Computed properties of Fe2AlSi (Pm-3m)

The starting structure is a calculated one from the Open Quantum Materials Database.

Structure relaxed by PBEsol in our DFT code. Relaxed separately: the machine-learned potential PET-OMat-S, r2SCAN (VASP) and OFR2 (VASP).

Computing times, on virtual CPUs of a shared AMD EPYC server
Method | k-points | One run
PBEsol (our DFT code) | 6×6×6 | 24 s on 1 CPU
r2SCAN (VASP) | 6×6×6 | not given
OFR2 (VASP) | 6×6×6 | not given
HSE06 (our DFT code) | 6×6×6 | 90 s on 8 CPUs
HSEsol (our DFT code) | 6×6×6 | 58 s on 8 CPUs
PET-OMat-S | n/a | under 1 s on 1 CPU
PBEsol+DMFT (w2dynamics) | 8×8×8 | not given
One run is the wall time to compute the 16-atom cell from scratch, at fixed geometry with those k-points, plus any analysis of its bands, orbitals and charges, which differs between methods. DMFT's k-points and times are for primitive cells, which can have fewer atoms, and one run covers its bands and all the iterations of its loop.

The properties listed below are for a state with no moment on Fe. OFR2 is an orbital-free form of r2SCAN, made for metals, which takes the density's Laplacian in place of the kinetic energy density. The density of states is a broadened average over interpolated bands, and can be 20% or more from the value at the Fermi level itself.

The crystal is cubic (Pm-3m). Its primitive cell in POSCAR format:
Fe2AlSi
1.0
5.5604 0 0
0 5.5604 0
0 0 5.5604
Al Si Fe
4 4 8
Direct
0 0 0
0.5 0 0
0 0.5 0
0 0 0.5
0.5 0.5 0.5
0 0.5 0.5
0.5 0 0.5
0.5 0.5 0
0.258 0.258 0.258
0.742 0.742 0.742
0.742 0.258 0.258
0.258 0.742 0.742
0.742 0.742 0.258
0.258 0.258 0.742
0.258 0.742 0.258
0.742 0.258 0.742

At 0 K, PBEsol finds no imaginary vibration at the zone centre.

Property | Method and value
Formation energy (eV/atom) | PBEsol gives −0.557, PET-OMat-S gives −0.469, r2SCAN gives −0.270, OFR2 gives −0.433
Bulk modulus (GPa) | PBEsol gives 228, PET-OMat-S gives 198, r2SCAN gives 235
Density of states within 0.4 eV of E_F (states/eV per atom) | PBEsol gives 0.82, r2SCAN gives 0.80, OFR2 gives 0.82
Shear modulus (GPa) | PBEsol gives 137, PET-OMat-S gives 119, r2SCAN gives 146

The hybrid HSE06 in our DFT code disagrees on the density of states within 0.4 eV of E_F, giving 0.30 states/eV per atom. The hybrid HSEsol in our DFT code disagrees on the density of states within 0.4 eV of E_F, giving 0.32 states/eV per atom.